Relaxed structures: HfNi3Zn2

In HfNi3Zn2, one Zn atom in 12 (next to 3 Hf, 8 Ni and 3 Zn) was replaced by Cu, Cd or In. All runs used one cell of 36 atoms, in which the atoms and the lattice relaxed.

HfNi3Zn2 (P-3m1), relaxed in PBEsol:
{"group": "P-3m1", "cell": {"a": 4.152, "c": 10.293}, "sites": [["Hf", "2d", "1/3", "2/3", 0.1729], ["Ni", "2c", 0, 0, 0.268], ["Ni", "2d", "1/3", "2/3", 0.4221], ["Ni", "2d", "1/3", "2/3", 0.9209], ["Zn", "1a", 0, 0, 0], ["Zn", "1b", 0, 0, 0.5], ["Zn", "2d", "1/3", "2/3", 0.6628]]}

HfNi3Zn2 (P-3m1), relaxed in r2SCAN+rVV10:
{"group": "P-3m1", "cell": {"a": 4.153, "c": 10.285}, "sites": [["Hf", "2d", "1/3", "2/3", 0.1726], ["Ni", "2c", 0, 0, 0.2681], ["Ni", "2d", "1/3", "2/3", 0.4221], ["Ni", "2d", "1/3", "2/3", 0.9202], ["Zn", "1a", 0, 0, 0], ["Zn", "1b", 0, 0, 0.5], ["Zn", "2d", "1/3", "2/3", 0.6623]]}

HfNi3Zn2 (P-3m1), relaxed in HSE06:
{"group": "P-3m1", "cell": {"a": 4.193, "c": 10.382}, "sites": [["Hf", "2d", "1/3", "2/3", 0.1729], ["Ni", "2c", 0, 0, 0.2676], ["Ni", "2d", "1/3", "2/3", 0.4193], ["Ni", "2d", "1/3", "2/3", 0.9205], ["Zn", "1a", 0, 0, 0], ["Zn", "1b", 0, 0, 0.5], ["Zn", "2d", "1/3", "2/3", 0.6609]]}

HfNi3Zn2 (P-3m1), relaxed in HSE12s:
{"group": "P-3m1", "cell": {"a": 4.194, "c": 10.365}, "sites": [["Hf", "2d", "1/3", "2/3", 0.827], ["Ni", "2c", 0, 0, 0.2668], ["Ni", "2d", "1/3", "2/3", 0.0802], ["Ni", "2d", "1/3", "2/3", 0.5817], ["Zn", "1a", 0, 0, 0], ["Zn", "1b", 0, 0, 0.5], ["Zn", "2d", "1/3", "2/3", 0.3403]]}

Cu substituting for Zn (next to 3 Hf, 8 Ni and 3 Zn) in HfNi3Zn2 (P-3m1), 1 in 12, relaxed in r2SCAN:
{"group": "P31m", "cell": {"a": 7.204, "c": 10.332}, "sites": [["Cu", "1a", 0, 0, 0.6689], ["Hf", "1a", 0, 0, 0.1781], ["Hf", "2b", "1/3", "2/3", 0.1703], ["Hf", "3c", 0, 0.3232, 0.8256], ["Ni", "1a", 0, 0, 0.4278], ["Ni", "1a", 0, 0, 0.9337], ["Ni", "2b", "1/3", "2/3", 0.4201], ["Ni", "2b", "1/3", "2/3", 0.9145], ["Ni", "3c", 0, 0.3292, 0.5777], ["Ni", "3c", 0, 0.3304, 0.0783], ["Ni", "3c", 0, 0.6597, 0.7314], ["Ni", "3c", 0, 0.6642, 0.2694], ["Zn", "2b", "1/3", "2/3", 0.6602], ["Zn", "3c", 0, 0.3327, 0.3378], ["Zn", "3c", 0, 0.6627, 0.9993], ["Zn", "3c", 0, 0.6657, 0.5009]]}

Cu substituting for Zn (next to 3 Hf, 8 Ni and 3 Zn) in HfNi3Zn2 (P-3m1), 1 in 12, relaxed in PBEsol:
{"group": "P31m", "cell": {"a": 7.178, "c": 10.294}, "sites": [["Cu", "1a", 0, 0, 0.6701], ["Hf", "1a", 0, 0, 0.1787], ["Hf", "2b", "1/3", "2/3", 0.1702], ["Hf", "3c", 0, 0.3231, 0.8255], ["Ni", "1a", 0, 0, 0.4289], ["Ni", "1a", 0, 0, 0.934], ["Ni", "2b", "1/3", "2/3", 0.4199], ["Ni", "2b", "1/3", "2/3", 0.9145], ["Ni", "3c", 0, 0.3286, 0.5775], ["Ni", "3c", 0, 0.33, 0.0783], ["Ni", "3c", 0, 0.6596, 0.7317], ["Ni", "3c", 0, 0.6641, 0.2689], ["Zn", "2b", "1/3", "2/3", 0.6603], ["Zn", "3c", 0, 0.3325, 0.3374], ["Zn", "3c", 0, 0.6624, 0.9993], ["Zn", "3c", 0, 0.6651, 0.5008]]}

Cu substituting for Zn (next to 3 Hf, 8 Ni and 3 Zn) in HfNi3Zn2 (P-3m1), 1 in 12, relaxed in r2SCAN+rVV10:
{"group": "P31m", "cell": {"a": 7.18, "c": 10.28}, "sites": [["Cu", "1a", 0, 0, 0.6692], ["Hf", "1a", 0, 0, 0.1785], ["Hf", "2b", "1/3", "2/3", 0.17], ["Hf", "3c", 0, 0.3229, 0.8257], ["Ni", "1a", 0, 0, 0.4286], ["Ni", "1a", 0, 0, 0.9338], ["Ni", "2b", "1/3", "2/3", 0.4202], ["Ni", "2b", "1/3", "2/3", 0.9134], ["Ni", "3c", 0, 0.3289, 0.5774], ["Ni", "3c", 0, 0.33, 0.0792], ["Ni", "3c", 0, 0.6594, 0.732], ["Ni", "3c", 0, 0.6641, 0.2687], ["Zn", "2b", "1/3", "2/3", 0.66], ["Zn", "3c", 0, 0.3327, 0.3378], ["Zn", "3c", 0, 0.6624, 0.9992], ["Zn", "3c", 0, 0.6655, 0.5009]]}

Cu substituting for Zn (next to 3 Hf, 8 Ni and 3 Zn) in HfNi3Zn2 (P-3m1), 1 in 12, relaxed in HSE06:
{"group": "P31m", "cell": {"a": 7.253, "c": 10.372}, "sites": [["Cu", "1a", 0, 0, 0.6683], ["Hf", "1a", 0, 0, 0.1789], ["Hf", "2b", "1/3", "2/3", 0.1699], ["Hf", "3c", 0, 0.3211, 0.8254], ["Ni", "1a", 0, 0, 0.4252], ["Ni", "1a", 0, 0, 0.9357], ["Ni", "2b", "1/3", "2/3", 0.4176], ["Ni", "2b", "1/3", "2/3", 0.9125], ["Ni", "3c", 0, 0.3287, 0.5799], ["Ni", "3c", 0, 0.3301, 0.0789], ["Ni", "3c", 0, 0.6578, 0.7328], ["Ni", "3c", 0, 0.6638, 0.2685], ["Zn", "2b", "1/3", "2/3", 0.6586], ["Zn", "3c", 0, 0.333, 0.3391], ["Zn", "3c", 0, 0.662, 0.9991], ["Zn", "3c", 0, 0.6658, 0.5011]]}

Cd substituting for Zn (next to 3 Hf, 8 Ni and 3 Zn) in HfNi3Zn2 (P-3m1), 1 in 12, relaxed in r2SCAN:
{"group": "P31m", "cell": {"a": 7.254, "c": 10.36}, "sites": [["Cd", "1a", 0, 0, 0.6576], ["Hf", "1a", 0, 0, 0.1704], ["Hf", "2b", "1/3", "2/3", 0.1733], ["Hf", "3c", 0, 0.3332, 0.8294], ["Ni", "1a", 0, 0, 0.4109], ["Ni", "1a", 0, 0, 0.924], ["Ni", "2b", "1/3", "2/3", 0.4224], ["Ni", "2b", "1/3", "2/3", 0.9212], ["Ni", "3c", 0, 0.3343, 0.0802], ["Ni", "3c", 0, 0.3479, 0.5764], ["Ni", "3c", 0, 0.6576, 0.7347], ["Ni", "3c", 0, 0.6666, 0.2676], ["Zn", "2b", "1/3", "2/3", 0.6637], ["Zn", "3c", 0, 0.3342, 0.3367], ["Zn", "3c", 0, 0.6662, 0.0007], ["Zn", "3c", 0, 0.6715, 0.4995]]}

Cd substituting for Zn (next to 3 Hf, 8 Ni and 3 Zn) in HfNi3Zn2 (P-3m1), 1 in 12, relaxed in PBEsol:
{"group": "P31m", "cell": {"a": 7.226, "c": 10.32}, "sites": [["Cd", "1a", 0, 0, 0.658], ["Hf", "1a", 0, 0, 0.1705], ["Hf", "2b", "1/3", "2/3", 0.1735], ["Hf", "3c", 0, 0.333, 0.8292], ["Ni", "1a", 0, 0, 0.4111], ["Ni", "1a", 0, 0, 0.924], ["Ni", "2b", "1/3", "2/3", 0.4228], ["Ni", "2b", "1/3", "2/3", 0.9212], ["Ni", "3c", 0, 0.3343, 0.0801], ["Ni", "3c", 0, 0.348, 0.5762], ["Ni", "3c", 0, 0.6576, 0.7352], ["Ni", "3c", 0, 0.6668, 0.2672], ["Zn", "2b", "1/3", "2/3", 0.6642], ["Zn", "3c", 0, 0.3343, 0.3363], ["Zn", "3c", 0, 0.6661, 0.0007], ["Zn", "3c", 0, 0.6722, 0.4996]]}

Cd substituting for Zn (next to 3 Hf, 8 Ni and 3 Zn) in HfNi3Zn2 (P-3m1), 1 in 12, relaxed in r2SCAN+rVV10:
{"group": "P31m", "cell": {"a": 7.228, "c": 10.312}, "sites": [["Cd", "1a", 0, 0, 0.6577], ["Hf", "1a", 0, 0, 0.1705], ["Hf", "2b", "1/3", "2/3", 0.1732], ["Hf", "3c", 0, 0.333, 0.8295], ["Ni", "1a", 0, 0, 0.4112], ["Ni", "1a", 0, 0, 0.9238], ["Ni", "2b", "1/3", "2/3", 0.4226], ["Ni", "2b", "1/3", "2/3", 0.9205], ["Ni", "3c", 0, 0.3342, 0.0807], ["Ni", "3c", 0, 0.3476, 0.5762], ["Ni", "3c", 0, 0.6576, 0.7351], ["Ni", "3c", 0, 0.6666, 0.2672], ["Zn", "2b", "1/3", "2/3", 0.6636], ["Zn", "3c", 0, 0.3342, 0.3367], ["Zn", "3c", 0, 0.6661, 0.0007], ["Zn", "3c", 0, 0.6715, 0.4995]]}

Cd substituting for Zn (next to 3 Hf, 8 Ni and 3 Zn) in HfNi3Zn2 (P-3m1), 1 in 12, relaxed in HSE06:
{"group": "P31m", "cell": {"a": 7.298, "c": 10.409}, "sites": [["Cd", "1a", 0, 0, 0.6566], ["Hf", "1a", 0, 0, 0.1707], ["Hf", "2b", "1/3", "2/3", 0.1735], ["Hf", "3c", 0, 0.3339, 0.8291], ["Ni", "1a", 0, 0, 0.4091], ["Ni", "1a", 0, 0, 0.9231], ["Ni", "2b", "1/3", "2/3", 0.4195], ["Ni", "2b", "1/3", "2/3", 0.9213], ["Ni", "3c", 0, 0.3343, 0.0803], ["Ni", "3c", 0, 0.3476, 0.5793], ["Ni", "3c", 0, 0.6584, 0.7354], ["Ni", "3c", 0, 0.6663, 0.2667], ["Zn", "2b", "1/3", "2/3", 0.6622], ["Zn", "3c", 0, 0.3339, 0.3383], ["Zn", "3c", 0, 0.6664, 0.0006], ["Zn", "3c", 0, 0.6709, 0.4994]]}

In substituting for Zn (next to 3 Hf, 8 Ni and 3 Zn) in HfNi3Zn2 (P-3m1), 1 in 12, relaxed in r2SCAN:
{"group": "P31m", "cell": {"a": 7.265, "c": 10.351}, "sites": [["Hf", "1a", 0, 0, 0.1686], ["Hf", "2b", "1/3", "2/3", 0.1737], ["Hf", "3c", 0, 0.3363, 0.8308], ["In", "1a", 0, 0, 0.6568], ["Ni", "1a", 0, 0, 0.4104], ["Ni", "1a", 0, 0, 0.9198], ["Ni", "2b", "1/3", "2/3", 0.423], ["Ni", "2b", "1/3", "2/3", 0.9226], ["Ni", "3c", 0, 0.3351, 0.082], ["Ni", "3c", 0, 0.3464, 0.5769], ["Ni", "3c", 0, 0.6598, 0.7348], ["Ni", "3c", 0, 0.6676, 0.2654], ["Zn", "2b", "1/3", "2/3", 0.6645], ["Zn", "3c", 0, 0.3343, 0.3368], ["Zn", "3c", 0, 0.6673, 0.0009], ["Zn", "3c", 0, 0.6688, 0.4979]]}

In substituting for Zn (next to 3 Hf, 8 Ni and 3 Zn) in HfNi3Zn2 (P-3m1), 1 in 12, relaxed in PBEsol:
{"group": "P31m", "cell": {"a": 7.238, "c": 10.313}, "sites": [["Hf", "1a", 0, 0, 0.1686], ["Hf", "2b", "1/3", "2/3", 0.1741], ["Hf", "3c", 0, 0.3362, 0.8305], ["In", "1a", 0, 0, 0.6569], ["Ni", "1a", 0, 0, 0.4103], ["Ni", "1a", 0, 0, 0.9197], ["Ni", "2b", "1/3", "2/3", 0.4235], ["Ni", "2b", "1/3", "2/3", 0.9227], ["Ni", "3c", 0, 0.3352, 0.0818], ["Ni", "3c", 0, 0.3468, 0.5767], ["Ni", "3c", 0, 0.6599, 0.7353], ["Ni", "3c", 0, 0.6677, 0.2651], ["Zn", "2b", "1/3", "2/3", 0.6651], ["Zn", "3c", 0, 0.3345, 0.3364], ["Zn", "3c", 0, 0.6673, 0.0009], ["Zn", "3c", 0, 0.6695, 0.498]]}

In substituting for Zn (next to 3 Hf, 8 Ni and 3 Zn) in HfNi3Zn2 (P-3m1), 1 in 12, relaxed in r2SCAN+rVV10:
{"group": "P31m", "cell": {"a": 7.235, "c": 10.318}, "sites": [["Hf", "1a", 0, 0, 0.1687], ["Hf", "2b", "1/3", "2/3", 0.1738], ["Hf", "3c", 0, 0.3363, 0.8307], ["In", "1a", 0, 0, 0.6568], ["Ni", "1a", 0, 0, 0.4105], ["Ni", "1a", 0, 0, 0.92], ["Ni", "2b", "1/3", "2/3", 0.423], ["Ni", "2b", "1/3", "2/3", 0.9228], ["Ni", "3c", 0, 0.3351, 0.0819], ["Ni", "3c", 0, 0.3461, 0.5769], ["Ni", "3c", 0, 0.6598, 0.7344], ["Ni", "3c", 0, 0.6676, 0.2657], ["Zn", "2b", "1/3", "2/3", 0.6643], ["Zn", "3c", 0, 0.3343, 0.3369], ["Zn", "3c", 0, 0.6673, 0.0009], ["Zn", "3c", 0, 0.6689, 0.4979]]}

In substituting for Zn (next to 3 Hf, 8 Ni and 3 Zn) in HfNi3Zn2 (P-3m1), 1 in 12, relaxed in HSE06:
{"group": "P31m", "cell": {"a": 7.31, "c": 10.394}, "sites": [["Hf", "1a", 0, 0, 0.1689], ["Hf", "2b", "1/3", "2/3", 0.1741], ["Hf", "3c", 0, 0.3373, 0.8303], ["In", "1a", 0, 0, 0.656], ["Ni", "1a", 0, 0, 0.4092], ["Ni", "1a", 0, 0, 0.9179], ["Ni", "2b", "1/3", "2/3", 0.4201], ["Ni", "2b", "1/3", "2/3", 0.9227], ["Ni", "3c", 0, 0.3353, 0.0825], ["Ni", "3c", 0, 0.3454, 0.5797], ["Ni", "3c", 0, 0.6611, 0.7359], ["Ni", "3c", 0, 0.6675, 0.2639], ["Zn", "2b", "1/3", "2/3", 0.663], ["Zn", "3c", 0, 0.334, 0.3383], ["Zn", "3c", 0, 0.6677, 0.0007], ["Zn", "3c", 0, 0.668, 0.498]]}

In substituting for Zn (next to 3 Hf, 8 Ni and 3 Zn) in HfNi3Zn2 (P-3m1), 1 in 12, relaxed in HSE12s:
{"group": "P31m", "cell": {"a": 7.309, "c": 10.38}, "sites": [["Hf", "1a", 0, 0, 0.1691], ["Hf", "2b", "1/3", "2/3", 0.1741], ["Hf", "3c", 0, 0.3373, 0.8302], ["In", "1a", 0, 0, 0.6553], ["Ni", "1a", 0, 0, 0.4087], ["Ni", "1a", 0, 0, 0.9175], ["Ni", "2b", "1/3", "2/3", 0.4189], ["Ni", "2b", "1/3", "2/3", 0.9217], ["Ni", "3c", 0, 0.3352, 0.0832], ["Ni", "3c", 0, 0.3446, 0.5808], ["Ni", "3c", 0, 0.6614, 0.7367], ["Ni", "3c", 0, 0.6674, 0.2631], ["Zn", "2b", "1/3", "2/3", 0.6617], ["Zn", "3c", 0, 0.3338, 0.3394], ["Zn", "3c", 0, 0.6673, 0.498], ["Zn", "3c", 0, 0.6677, 0.0007]]}
